Relaxed structures: WGe2

Superlattices of WGe2 and MoGe2 were built with (110) interfaces. Each has n planes of W and then n of Mo, and n was varied. Each stands free: its atoms and lattice relaxed, so the two kinds of layer share one in-plane lattice. The two pure crystals are given unstrained, in the same structure.

WGe2 (I4/mmm), relaxed in r2SCAN-L (VASP):
{"group": "I4/mmm", "cell": {"a": 3.34, "c": 8.238}, "sites": [["Ge", "4e", 0, 0, 0.338], ["W", "2a", 0, 0, 0]]}

MoWGe4 (Cmmm), 1 + 1 superlattice, relaxed in r2SCAN (VASP):
{"group": "Cmmm", "cell": {"a": 4.698, "b": 8.185, "c": 4.699}, "sites": [["Ge", "4i", 0, 0.3377, 0], ["Ge", "4j", 0, 0.1618, 0.5], ["Mo", "2a", 0, 0, 0], ["W", "2c", 0, 0.5, 0.5]]}

MoWGe4 (Cmmm), 1 + 1 superlattice, relaxed in PBEsol (VASP):
{"group": "Cmmm", "cell": {"a": 4.67, "b": 8.193, "c": 4.671}, "sites": [["Ge", "4i", 0, 0.3372, 0], ["Ge", "4j", 0, 0.1623, 0.5], ["Mo", "2a", 0, 0, 0], ["W", "2c", 0, 0.5, 0.5]]}

MoWGe4 (Cmmm), 1 + 1 superlattice, relaxed in LDA (GPAW):
{"group": "Cmmm", "cell": {"a": 4.635, "b": 8.14, "c": 4.635}, "sites": [["Ge", "4i", 0, 0.3372, 0], ["Ge", "4j", 0, 0.1623, 0.5], ["Mo", "2a", 0, 0, 0], ["W", "2c", 0, 0.5, 0.5]]}

MoWGe4 (Cmmm), 1 + 1 superlattice, relaxed in r2SCAN-L (VASP):
{"group": "Cmmm", "cell": {"a": 4.72, "b": 8.245, "c": 4.718}, "sites": [["Ge", "4i", 0, 0.3382, 0], ["Ge", "4j", 0, 0.1615, 0.5], ["Mo", "2a", 0, 0, 0], ["W", "2c", 0, 0.5, 0.5]]}

MoWGe4 (Cmme), 2 + 2 superlattice, relaxed in r2SCAN (VASP):
{"group": "Cmme", "cell": {"a": 4.699, "b": 8.183, "c": 9.398}, "sites": [["Ge", "8m", 0, 0.0879, 0.6253], ["Ge", "8m", 0, 0.0881, 0.1247], ["Mo", "4g", 0, 0.25, 0.8754], ["W", "4g", 0, 0.25, 0.3746]]}

MoWGe4 (Cmme), 2 + 2 superlattice, relaxed in PBEsol (VASP):
{"group": "Cmme", "cell": {"a": 4.671, "b": 8.185, "c": 9.348}, "sites": [["Ge", "8m", 0, 0.0874, 0.6255], ["Ge", "8m", 0, 0.0877, 0.1245], ["Mo", "4g", 0, 0.25, 0.8753], ["W", "4g", 0, 0.25, 0.3747]]}

MoWGe4 (Cmme), 2 + 2 superlattice, relaxed in LDA (GPAW):
{"group": "Cmme", "cell": {"a": 4.636, "b": 8.135, "c": 9.274}, "sites": [["Ge", "8m", 0, 0.0874, 0.6255], ["Ge", "8m", 0, 0.0877, 0.1245], ["Mo", "4g", 0, 0.25, 0.8752], ["W", "4g", 0, 0.25, 0.3748]]}

MoWGe4 (Cmme), 2 + 2 superlattice, relaxed in r2SCAN-L (VASP):
{"group": "Cmme", "cell": {"a": 4.717, "b": 8.233, "c": 9.445}, "sites": [["Ge", "8m", 0, 0.0884, 0.6255], ["Ge", "8m", 0, 0.0887, 0.1246], ["Mo", "4g", 0, 0.25, 0.8754], ["W", "4g", 0, 0.25, 0.3746]]}

MoGe2 (I4/mmm), relaxed in r2SCAN (VASP):
{"group": "I4/mmm", "cell": {"a": 3.32, "c": 8.192}, "sites": [["Ge", "4e", 0, 0, 0.3383], ["Mo", "2a", 0, 0, 0]]}

MoGe2 (I4/mmm), relaxed in LDA (GPAW):
{"group": "I4/mmm", "cell": {"a": 3.273, "c": 8.137}, "sites": [["Ge", "4e", 0, 0, 0.3378], ["Mo", "2a", 0, 0, 0]]}

MoGe2 (I4/mmm), relaxed in r2SCAN-L (VASP):
{"group": "I4/mmm", "cell": {"a": 3.338, "c": 8.247}, "sites": [["Ge", "4e", 0, 0, 0.3387], ["Mo", "2a", 0, 0, 0]]}
